Pb2Cd2S3Se (R-3m)

Pb2Cd2S3Se was derived from Pb2Sn2S3Se (R-3m; itself made from Pb4S3Se by substitution) by replacing Sn by Cd.

r2SCAN: meta-GGA DFT (our DFT code), gave the structure
HSE06: hybrid DFT (our DFT code), at the r2SCAN geometry

Computing times, on virtual CPUs of a shared AMD EPYC server
Method | k-points | One run
r2SCAN (our DFT code) | 7×7×7 | 81 s on 1 CPU
r2SCAN (VASP) | 7×7×7 | not given
MS2 (VASP) | 7×7×7 | not given
HSE06 (our DFT code) | 4×4×4 | 45 s on 2 CPUs
HISS+SOC (our DFT code) | 4×4×4 | 3.1 min on 6 CPUs
One run is the wall time to compute the 8-atom cell from scratch, at fixed geometry with those k-points, plus any analysis of its bands, orbitals and charges, which differs between methods.

Spin-orbit coupling is left out of the properties listed below, though the crystal holds Pb. The formation energy's elemental references include the S8 molecule. For the thermal conductivity, force constants were fitted to randomly displaced supercells, with k-meshes of their own, for the phonons' Boltzmann equation with three-phonon, four-phonon and isotope scattering. The crystal is perfect, ordered and at its 0 K volume, and conduction and scattering by electrons are left out. With r2SCAN or PBEsol, half of about 90 measured crystals came within a fifth and nine in ten within a factor of 2, not counting the softest and most anharmonic, for which no value is given. Heat that tunnels between modes is added, by Wigner's formula. Where vibrations are sensitive to thermal motion, as here, PBEsol has typically come out a sixth too low. A random alloy can conduct several times less than an ordered one, and tens of times less if its masses differ widely.

{"space_group": "R-3m (No. 166, hexagonal axes)", "abc_angstrom": [4.074, 4.074, 40.034], "angles": [90, 90, 120], "sites": [["S", "6c", 0, 0, 0.2564], ["S", "3b", 0, 0, 0.5], ["Se", "3a", 0, 0, 0], ["Cd", "6c", 0, 0, 0.3737], ["Pb", "6c", 0, 0, 0.122]]}

Property | r2SCAN | HSE06
Band gap (eV) | 0.94 | 1.23
Formation energy (eV/atom) | −0.692 | n/a
Volume per atom (Å³) | 23.98 | n/a
Mean lattice thermal conductivity at 300 K (W/(m K)) | 1.05 | n/a

In r2SCAN the gap is indirect; the conduction edge is mainly Cd s and Pb p. Local-orbital LDA in the program CP2K disagrees on the band gap, giving 0.33 eV. PBEsol in our DFT code disagrees on the band gap, giving 0.52 eV.

At 0 K, r2SCAN finds no imaginary vibration at the zone centre.